Crystal record: YZnAs (P-6m2)

This crystal was built from YPdAs (P-6m2) by replacing Pd by Zn.

We optimised the atoms and lattice with plane-wave r2SCAN in our DFT code, keeping the symmetry. For comparison we relaxed it with PBEsol (our DFT code).

Computing times, on virtual CPUs of a shared Intel Xeon server
Method | k-points | One run
r2SCAN (our DFT code) | 10×10×10 | 72 s on 1 CPU
PBEsol (our DFT code) | 10×10×10 | 72 s on 1 CPU
SCAN (GPAW) | 10×10×10 | not given
HSE06 (our DFT code) | 8×8×8 | 2 min on 2 CPUs
One run is the wall time to compute the 3-atom cell from scratch, at fixed geometry with those k-points, plus any analysis of its bands, orbitals and charges, which differs between methods.

A machine-learned potential finds that this structure, once disturbed, distorts and gains at least 10 meV per atom. The plasma energy is the unscreened one, from the bands' slopes on the Fermi surface, which was sampled on a fine grid of its own, and not on the k-mesh. It is not the plasmon's energy, which is shifted by transitions between bands. Among metals that have been measured, Drude fits to optical data mostly come within 10% of such values for simple and noble metals. They are up to about 40% lower for transition metals and their compounds, and lower still for strongly correlated ones. The mean over directions is a root mean square. The product ρλ of resistivity and mean free path follows from the Fermi surface alone, which was sampled on a fine grid of its own, and not on the k-mesh. It assumes one mean free path λ for all electrons, and gives neither ρ nor λ by itself. The smaller it is, the less resistivity a thin film's or wire's surfaces add. As a guide to real films it is rough: among metals that have been measured, fits to resistivity against thickness match it for some, and are larger for most, at times tenfold. The mean over directions is a harmonic one.

Hexagonal, P-6m2 (No. 187), with a = 4.193 Å, c = 3.928 Å
As 1f (2/3, 1/3, 1/2)
Y 1a (0, 0, 0)
Zn 1d (1/3, 2/3, 1/2)

At 0 K, PBEsol finds a vibration that is very soft or unstable.

Property | Method and value
Formation energy (eV/atom) | r2SCAN gives −0.865, PBEsol gives −0.787
Volume per atom (Å³) | r2SCAN gives 19.94, PBEsol gives 19.32
Drude plasma energy (mean over directions), in eV | r2SCAN gives 2.40, PBEsol gives 2.36
Resistivity times mean free path, ρλ (mean over directions), in 10⁻¹⁶ Ω m² | r2SCAN gives 59.4, PBEsol gives 63.7

It has no band gap in r2SCAN. It has none in HSE06 either. With a finer grid through the Fermi surface, r2SCAN gives a Drude plasma energy (mean over directions) of 2.45 eV. RPA@r2SCAN in the program VASP has no result, as it didn't converge within the allowed steps.